Crystal record: Pb3Hg2S4Te (Imm2)

This crystal was modelled from Cd3Hg2S4Te (Imm2; itself made from Cd5S4Te by substitution) by replacing Cd by Pb.

Method
Structure relaxed by HSE06 in the program VASP. Relaxed separately: r2SCAN (VASP) and the machine-learned potential PET-OMat-S.

Computing times, on virtual CPUs of a shared Intel Xeon server
Method | k-points | One run
HSE06 (VASP) | 3×3×3 | 8 min on 16 CPUs
r2SCAN (VASP) | 6×6×6 | 6.6 min on 8 CPUs
TPSS (VASP) | 6×6×6 | 39 min on 2 CPUs
mTASK (VASP) | 6×6×6 | 8.4 min on 4 CPUs
revPBE0 (VASP) | 3×3×3 | 3.8 min on 16 CPUs
PET-OMat-S | n/a | under 1 s on 1 CPU
One run is the wall time to compute the 10-atom cell from scratch, at fixed geometry with those k-points, plus any analysis of its bands, orbitals and charges, which differs between methods. Semilocal runs correct the energies, forces and stresses of HSE06 (VASP) for a coarse k-mesh, and a single run's time leaves them out.

A machine-learned potential finds that this structure, once disturbed, distorts and gains at least 67 meV per atom. Spin-orbit coupling is left out of the properties listed below, though the crystal holds Hg, Pb and Te. The formation energy's elemental references include the S8 molecule. The HSE06 k-mesh is coarse, which can put its gap about 0.1 eV off.

Structure
data_Pb3Hg2S4Te
_symmetry_space_group_name_H-M 'Imm2'
_symmetry_Int_Tables_number 44
_cell_length_a 4.405
_cell_length_b 4.668
_cell_length_c 32.656
_cell_angle_alpha 90
_cell_angle_beta 90
_cell_angle_gamma 90
loop_
_atom_site_label
_atom_site_fract_x
_atom_site_fract_y
_atom_site_fract_z
S1 0 0.5 0.1384
S2 0.5 0 0.059
S3 0.5 0 0.4533
S4 0 0.5 0.3479
Pb1 0 0 0.1888
Pb2 0 0 0.0048
Pb3 0 0 0.3986
Te1 0.5 0 0.2559
Hg1 0 0 0.8056
Hg2 0 0 0.5976

Stability
At 0 K, PET-OMat-S finds it unstable, with imaginary vibration at the zone centre (down to 26i cm⁻¹).

Properties
Property | Method and value
Band gap (eV) | HSE06 gives 1.29, r2SCAN gives 0.84
Formation energy (eV/atom) | HSE06 gives −0.251, r2SCAN gives −0.286, PET-OMat-S gives −0.240
Volume per atom (Å³) | HSE06 gives 33.58, r2SCAN gives 33.57, PET-OMat-S gives 34.43
Harmonic-mean electron mass (m_e) | r2SCAN gives 0.491

In HSE06 the gap is indirect. revPBE0 typically makes a semiconductor's gap 0.6 eV too wide. The hybrid revPBE0 in the program VASP disagrees on the band gap, giving 2.06 eV.